Relaxed structures: SiO2

A uniaxial stress strained SiO2 along [0001]. Positive strain is tensile. The atoms and the rest of the lattice relaxed, so that the only stress is the imposed one.

SiO2 (P3221), -2% uniaxial strain along [0001], relaxed in PBEsol (VASP):
{"group": "P3_221", "cell": {"a": 4.972, "c": 5.344}, "sites": [["O", "6c", 0.1427, 0.7303, 0.5514], ["Si", "3a", 0, 0.4681, "1/3"]]}

SiO2 (P3221), -1% uniaxial strain along [0001], relaxed in PBEsol (VASP):
{"group": "P3_221", "cell": {"a": 4.965, "c": 5.398}, "sites": [["O", "6c", 0.1446, 0.7319, 0.5493], ["Si", "3a", 0, 0.4693, "1/3"]]}

SiO2 (P3221), +1% uniaxial strain along [0001], relaxed in PBEsol (VASP):
{"group": "P3_221", "cell": {"a": 4.953, "c": 5.507}, "sites": [["O", "6c", 0.1494, 0.7361, 0.5444], ["Si", "3a", 0, 0.4722, "1/3"]]}

SiO2 (P3221), +2% uniaxial strain along [0001], relaxed in PBEsol (VASP):
{"group": "P3_221", "cell": {"a": 4.953, "c": 5.562}, "sites": [["O", "6c", 0.1533, 0.7395, 0.5411], ["Si", "3a", 0, 0.4743, "1/3"]]}

SiO2 (P3221), +2% uniaxial strain along [0001], other dimensions held, relaxed in PBEsol (VASP):
{"group": "P3_221", "cell": {"a": 4.958, "c": 5.562}, "sites": [["O", "6c", 0.1541, 0.7401, 0.5406], ["Si", "3a", 0, 0.4746, "1/3"]]}
